NaCsTa2S4 (P-3m1)

This crystal was derived from NaLiTa2S4 (P-3m1) by replacing Li by Cs.

Method
r2SCAN: meta-GGA DFT (VASP), gave the structure
PBEsol: plane-wave DFT (VASP), relaxed for itself
PET-MAD-S 1.6: machine-learned potential, relaxed for itself
TASK: meta-GGA DFT (VASP), at the r2SCAN geometry

Computing times, on virtual CPUs of a shared Intel Xeon server
Method | k-points | One run
r2SCAN (VASP) | 11×11×3 | 3.9 min on 1 CPU
PBEsol (VASP) | 11×11×3 | 96 s on 1 CPU
TASK (VASP) | 11×11×3 | 3.5 min on 1 CPU
HSE06 (VASP) | 10×10×4 | 33 min on 16 CPUs
PET-MAD-S 1.6 | n/a | under 1 s on 1 CPU
One run is the wall time to compute the 8-atom cell from scratch, at fixed geometry with those k-points, plus any analysis of its bands, orbitals and charges, which differs between methods. HSE06 (VASP) takes its exact exchange from every second k-point along each axis.

An atom moved by 0.8 Å as the cell relaxed, so its bonds may not be those that it was built with. The formation energy's elemental references include the S8 molecule. TASK is a meta-GGA for band gaps, whose exchange depends strongly on the kinetic energy density, with LDA correlation. The density of states is a broadened average over interpolated bands, and can be 20% or more from the value at the Fermi level itself.

Structure
{"space_group": "P-3m1 (No. 164)", "abc_angstrom": [3.451, 3.451, 15.504], "angles": [90, 90, 120], "sites": [["Cs", "1b", 0, 0, 0.5], ["Na", "1a", 0, 0, 0], ["S", "2d", 0.3333, 0.6667, 0.1272], ["S", "2d", 0.3333, 0.6667, 0.3246], ["Ta", "2c", 0, 0, 0.2263]]}

Properties
Property | r2SCAN | PBEsol | PET-MAD-S 1.6 | TASK
Band gap (eV) | 0.00 | 0.00 | n/a | 0.21
Formation energy (eV/atom) | −1.278 | −1.185 | −1.326 | n/a
Volume per atom (Å³) | 19.99 | 19.44 | 20.10 | n/a
Bulk modulus (GPa) | n/a | 82 | 77 | n/a
Density of states at E_F (states/eV per atom) | 0.09 | 0.11 | n/a | n/a
Shear modulus (GPa) | n/a | 52 | 48 | n/a

It has no band gap in r2SCAN, and the states at the Fermi level are mainly Ta d and Cs d. It has none in HSE06 either.

Stability
At 0 K, PBEsol finds no imaginary vibration at the zone centre.